Crystal record: HfSi6CGe6 (Cm)

HfSi6CGe6 was derived from SnSi6CGe6 (Cm; itself made from SiGe by substitution) by replacing Sn by Hf.

How was it computed?
The geometry is from r2SCAN (VASP, 520 eV cutoff) under symmetry constraints. Values from PBEsol (VASP) and the machine-learned potential PET-OMAD-S follow a separate relaxation.

Computing times, on virtual CPUs of a shared Intel Xeon server
Method | k-points | One run
r2SCAN (VASP) | 9×9×4 | not given
r2SCAN (GPAW) | 9×9×4 | 14 min on 8 CPUs
PBEsol (VASP) | 9×9×4 | not given
SCAN (VASP) | 9×9×4 | not given
HSE06 (VASP) | 8×8×4 | not given
PET-OMAD-S | n/a | under 1 s on 1 CPU
One run is the wall time to compute the 14-atom cell from scratch, at fixed geometry with those k-points, plus any analysis of its bands, orbitals and charges, which differs between methods. HSE06 (VASP) takes its exact exchange from every second k-point along each axis.

An atom moved by 1.3 Å as the cell relaxed, so its bonds may not be those that it was built with. The formation energy's elemental references include diamond-cubic C. The density of states is a broadened average over interpolated bands, and can be 20% or more from the value at the Fermi level itself.

What does the calculation predict?
Property | r2SCAN | PBEsol | PET-OMAD-S
Formation energy (eV/atom) | 0.213 | 0.182 | 0.163
Volume per atom (Å³) | 19.48 | 18.91 | 18.91
Bulk modulus (GPa) | n/a | n/a | 77
Density of states within 0.4 eV of E_F (states/eV per atom) | 0.15 | 0.28 | n/a

It has no band gap in r2SCAN. The tight-binding model GFN1-xTB has no result, as it failed a test of convergence.

What is known of its stability?
At 0 K, PET-OMAD-S finds no imaginary vibration in a supercell of 28 atoms. In r2SCAN it is unstable against its elements.

Where are the atoms?
Monoclinic, Cm (No. 8), with a = 16.408 Å, b = 3.842 Å, c = 9.609 Å, β = 115.8°
C 2a (0.4226, 0, 0.536)
Si 2a (0.2935, 0, 0.853), 2a (0.5496, 0, 0.668), 2a (0.8730, 0, 0.574), 2a (0.1417, 0, 0.421), 2a (0.4200, 0, 0.338), 2a (0.7018, 0, 0.114)
Ge 2a (0.8813, 0, 0.842), 2a (0.1364, 0, 0.664), 2a (0.7151, 0, 0.379), 2a (0.9751, 0, 0.265), 2a (0.2841, 0, 0.100), 2a (0.5471, 0, 0.908)
Hf 2a (0.0588, 0, 0.088)